Relaxed structures: LiO

In LiO, every O atom was replaced by S or Se. Each began in the structure of LiO, and the atoms and the lattice relaxed within its symmetry.

LiO (P63/mmc), relaxed in PBE (GPAW):
{"group": "P6_3/mmc", "cell": {"a": 3.192, "c": 7.716}, "sites": [["Li", "2a", 0, 0, 0], ["Li", "2c", "1/3", "2/3", 0.25], ["O", "4f", "1/3", "2/3", 0.6499]]}

LiSe (P63/mmc), relaxed in PBE (GPAW):
{"group": "P6_3/mmc", "cell": {"a": 4.222, "c": 10.218}, "sites": [["Li", "2a", 0, 0, 0], ["Li", "2c", "1/3", "2/3", 0.25], ["Se", "4f", "1/3", "2/3", 0.6294]]}
